Cd4SSeTe2 (R3m)

The starting structure is that of CdSe (F-43m), with 1/2 of the Se replaced by Te and 1/4 of the Se replaced by S in one ordered arrangement.

VASP relaxed the cell in PBE, with PBE PAW potentials (S, Se, Cd, Te), a 450 eV cutoff, Gaussian smearing of 0.02 eV. That geometry also served for mBJ (VASP). A copy was also relaxed with the machine-learned potential PET-OMat-S+D3(BJ).

Computing times, on virtual CPUs of a shared server
Method | k-points | One run
PBE (VASP) | 7×7×7 | 3.7 min on 2 CPUs
mBJ (VASP) | 7×7×7 | 2.2 min on 12 CPUs
PET-OMat-S+D3(BJ) | n/a | under 1 s on 1 CPU
One run is the wall time to compute the 8-atom cell from scratch, at fixed geometry with those k-points, plus any analysis of its bands, orbitals and charges, which differs between methods.

Spin-orbit coupling is left out of the properties listed below, though the crystal holds Te. The formation energy's elemental references include the S8 molecule.

The crystal is trigonal (R3m). Its primitive cell in POSCAR format:
Cd4SSeTe2
1.0
2.243 -3.8851 0
-2.243 -3.8851 0
0 2.59 -14.6632
S Se Cd Te
1 1 4 2
Direct
0.6893 0.6893 0.0678
0.4334 0.4334 0.3001
0.007 0.007 0.0211
0.7478 0.7478 0.2434
0.4942 0.4942 0.4827
0.2504 0.2504 0.7513
0.1858 0.1858 0.5575
0.942 0.942 0.826

Band gap (eV): PBE gives 0.08, mBJ gives 1.24
Formation energy (eV/atom): PBE gives −0.510, PET-OMat-S+D3(BJ) gives −0.454
Volume per atom (Å³): PBE gives 31.94, PET-OMat-S+D3(BJ) gives 30.65
Bulk modulus (GPa): PET-OMat-S+D3(BJ) gives 45

The PBE gap is so narrow that the bands may be crossed or inverted.

At 0 K, PET-OMat-S+D3(BJ) finds no imaginary vibration in a supercell of 32 atoms.